Relaxed structures: HfPdNiGa

Superlattices of HfPdNiGa and HfPdNiZn were built with (001) interfaces. Each has n planes of Ga and then n of Zn, and n was varied. Each stands free: its atoms and lattice relaxed, so the two kinds of layer share one in-plane lattice. The two pure crystals are given unstrained, in the same structure.

HfPdNiGa (F-43m), relaxed in OFR2 (VASP):
{"group": "F-43m", "cell": {"a": 6.178}, "sites": [["Ga", "4b", 0, 0, 0.5], ["Hf", "4a", 0, 0, 0], ["Ni", "4c", 0.25, 0.25, 0.25], ["Pd", "4d", 0.25, 0.25, 0.75]]}

Hf2Pd2Ni2ZnGa (P-4m2), 1 + 1 superlattice, relaxed in PBEsol (VASP) (doubtful: the k-mesh, or the interpolation on it, may be too coarse):
{"group": "P-4m2", "cell": {"a": 4.372, "c": 6.144}, "sites": [["Ga", "1d", 0, 0, 0.5], ["Hf", "1a", 0, 0, 0], ["Hf", "1c", 0.5, 0.5, 0.5], ["Ni", "2g", 0, 0.5, 0.7486], ["Pd", "2g", 0, 0.5, 0.25], ["Zn", "1b", 0.5, 0.5, 0]]}

Hf2Pd2Ni2ZnGa (P-4m2), 1 + 1 superlattice, relaxed in OFR2 (VASP) (doubtful: the k-mesh, or the interpolation on it, may be too coarse):
{"group": "P-4m2", "cell": {"a": 4.373, "c": 6.141}, "sites": [["Ga", "1d", 0, 0, 0.5], ["Hf", "1a", 0, 0, 0], ["Hf", "1c", 0.5, 0.5, 0.5], ["Ni", "2g", 0, 0.5, 0.7482], ["Pd", "2g", 0, 0.5, 0.2499], ["Zn", "1b", 0.5, 0.5, 0]]}

Hf2Pd2Ni2ZnGa (P-4m2), 2 + 2 superlattice, relaxed in r2SCAN (VASP) (doubtful: the k-mesh, or the interpolation on it, may be too coarse):
{"group": "P-4m2", "cell": {"a": 4.396, "c": 12.335}, "sites": [["Ga", "2g", 0, 0.5, 0.3748], ["Hf", "2g", 0, 0.5, 0.1237], ["Hf", "2g", 0, 0.5, 0.6262], ["Ni", "1a", 0, 0, 0], ["Ni", "1d", 0, 0, 0.5], ["Ni", "2f", 0.5, 0.5, 0.2501], ["Pd", "1b", 0.5, 0.5, 0], ["Pd", "1c", 0.5, 0.5, 0.5], ["Pd", "2e", 0, 0, 0.2489], ["Zn", "2g", 0, 0.5, 0.875]]}

Hf2Pd2Ni2ZnGa (P-4m2), 2 + 2 superlattice, relaxed in PBEsol (VASP) (doubtful: the k-mesh, or the interpolation on it, may be too coarse):
{"group": "P-4m2", "cell": {"a": 4.373, "c": 12.284}, "sites": [["Ga", "2g", 0, 0.5, 0.3748], ["Hf", "2g", 0, 0.5, 0.1235], ["Hf", "2g", 0, 0.5, 0.6265], ["Ni", "1a", 0, 0, 0], ["Ni", "1d", 0, 0, 0.5], ["Ni", "2f", 0.5, 0.5, 0.2496], ["Pd", "1b", 0.5, 0.5, 0], ["Pd", "1c", 0.5, 0.5, 0.5], ["Pd", "2e", 0, 0, 0.2489], ["Zn", "2g", 0, 0.5, 0.8751]]}

Hf2Pd2Ni2ZnGa (P-4m2), 2 + 2 superlattice, relaxed in OFR2 (VASP) (doubtful: the k-mesh, or the interpolation on it, may be too coarse):
{"group": "P-4m2", "cell": {"a": 4.375, "c": 12.266}, "sites": [["Ga", "2g", 0, 0.5, 0.3748], ["Hf", "2g", 0, 0.5, 0.1236], ["Hf", "2g", 0, 0.5, 0.6263], ["Ni", "1a", 0, 0, 0], ["Ni", "1d", 0, 0, 0.5], ["Ni", "2f", 0.5, 0.5, 0.2499], ["Pd", "1b", 0.5, 0.5, 0], ["Pd", "1c", 0.5, 0.5, 0.5], ["Pd", "2e", 0, 0, 0.2489], ["Zn", "2g", 0, 0.5, 0.875]]}

HfPdNiZn (F-43m), relaxed in PBEsol (VASP):
{"group": "F-43m", "cell": {"a": 6.16}, "sites": [["Hf", "4a", 0, 0, 0], ["Ni", "4c", 0.25, 0.25, 0.25], ["Pd", "4d", 0.25, 0.25, 0.75], ["Zn", "4b", 0, 0, 0.5]]}

HfPdNiZn (F-43m), relaxed in OFR2 (VASP):
{"group": "F-43m", "cell": {"a": 6.16}, "sites": [["Hf", "4a", 0, 0, 0], ["Ni", "4c", 0.25, 0.25, 0.25], ["Pd", "4d", 0.25, 0.25, 0.75], ["Zn", "4b", 0, 0, 0.5]]}
